Gd3CuSnS7 (P63)

The starting structure is Materials Project mp-556782.

Method
VASP relaxed the atoms and the lattice in PBE+U, with PBE PAW potentials (S, Cu, Sn_d, Gd), a 520 eV cutoff, Gaussian smearing of 0.05 eV, U = 6 eV on Gd f and 3×3×4 k-points along the computed cell's own vectors. The spins are collinear and spin–orbit coupling is left out, so no moment has an orbital part. An atom's moment is the part within a sphere round it, so the atoms' moments needn't add up to the cell's. In a test, a search of spin orders like the one below ended with antiparallel spins for three in four known antiferromagnets, and with parallel ones for seven in eight ferromagnets.

Computing times, on virtual CPUs of a shared Intel Xeon server
Method | k-points | Work | Runs | Total CPU time
PBE+U (VASP) | 3×3×4 | 1 cell of 24 atoms, relaxed | 5 | 28 h
A total includes any relaxation, mostly from another method's geometry, and further runs for band edges, spin states, other properties or references, whose cells and meshes can differ.

The PBE+U formation energy is against the pure elements, each relaxed by the same method. It includes the fitted corrections of Wang et al. (2021) that the Materials Project uses: −0.503 eV for each S. In a test on known compounds, such values lay typically 0.05 eV per atom from measured enthalpies, and over 0.18 in one case of ten. It doesn't show whether the crystal is stable against other compounds.

Structure
The crystal is hexagonal (P63). Its 24-atom cell in POSCAR format:
Gd3CuSnS7
1.0
9.873 0 0
-4.9365 8.5503 0
0 0 6.2881
S Cu Sn Gd
14 2 2 6
Direct
0.5637 0.0834 0.0149
0.5198 0.4363 0.0149
0.4802 0.5637 0.5149
0.3333 0.6667 0.9545
0.1471 0.26 0.1926
0.0834 0.5198 0.5149
0.6667 0.3333 0.4545
0.9166 0.4802 0.0149
0.1129 0.8529 0.1926
0.26 0.1129 0.6926
0.8871 0.1471 0.6926
0.4363 0.9166 0.5149
0.8529 0.74 0.6926
0.74 0.8871 0.1926
0 0 0.6614
0 0 0.1614
0.3333 0.6667 0.3367
0.6667 0.3333 0.8367
0.8507 0.2101 0.2698
0.1493 0.7899 0.7698
0.3594 0.1493 0.2698
0.6406 0.8507 0.7698
0.2101 0.3594 0.7698
0.7899 0.6406 0.2698

Spin moments in μB, in the same order of atoms:
PBE+U: −0.02 −0.02 −0.02 −0.02 −0.04 −0.02 −0.02 −0.02 −0.04 −0.04 −0.04 −0.02 −0.04 −0.04 −0.02 −0.02 0.00 0.00 6.86 6.86 6.86 6.86 6.86 6.86

Results
Net spin moment of the 24-atom cell: PBE+U gives 42.00 μB
Formation energy: PBE+U gives −1.702 eV/atom
Volume: PBE+U gives 22.12 Å³ per atom

In PBE+U the state given has parallel spins, and a gap at the computed k-points. Its spins started with sizes of 1 μB on Cu and 7 μB on Gd. The crystal was first relaxed from a start with parallel spins, and two other patterns of signs were then tried at that geometry. The first state is the one given. The nearest other had antiparallel spins that cancel, and lay within 1 meV per atom of Gd of it, above or below. So small a difference leaves the true order open. The relaxation kept the symmetry of the atoms and their starting spins. Any distortions of under 0.02 Å were then averaged out.